Computed properties of In4PAs2Sb (Cm)

The starting structure is that of InAs (F-43m), with 1/4 of the As replaced by P and 1/4 of the As replaced by Sb in one ordered arrangement.

We optimised the atoms and lattice with plane-wave PBEsol, keeping the symmetry. For comparison we relaxed it with the machine-learned potential PET-MAD-S 1.6+D3(BJ) and r2SCAN.

Computing times, on virtual CPUs of a shared Intel Xeon (Granite Rapids) server
Method | k-points | One run
PBEsol | 6×6×3 | 4.5 min on 1 CPU
r2SCAN | 6×6×3 | 2.9 min on 2 CPUs
PET-MAD-S 1.6+D3(BJ) | n/a | under 1 s on 1 CPU
One run is the wall time to compute the 8-atom cell from scratch, at fixed geometry with those k-points, plus any analysis of its bands, orbitals and charges, which differs between methods.

The formation energy's elemental references include orthorhombic P.

Property | PBEsol | PET-MAD-S 1.6+D3(BJ) | r2SCAN
Formation energy (eV/atom) | −0.142 | −0.299 | −0.324
Volume per atom (Å³) | 28.98 | 28.78 | 29.38
Bulk modulus (GPa) | 54 | 56 | n/a
Highest TO phonon at Γ (cm⁻¹) | 300 | 306 | n/a

It has no band gap in PBEsol. The hybrid PBE0 in a DFT program has no result, as its electronic state failed the program's own checks. The tight-binding model GFN1-xTB has no result, as it failed a test of convergence.

At 0 K, PBEsol finds no imaginary vibration at the zone centre.

The crystal is monoclinic (Cm). Its primitive cell in extended XYZ format, in Å:
8
Lattice="7.2037 -2.1706 -0.0009 7.2037 2.1706 -0.0009 -1.3107 0 7.4131" pbc="T T T"
P 13.091 0 7.369
As 6.573 0 3.732
As 2.62 0 5.595
In 0.007 0 5.138
In 7.703 0 1.307
In 10.591 0 6.87
In 3.967 0 3.368
Sb 10.453 0 1.824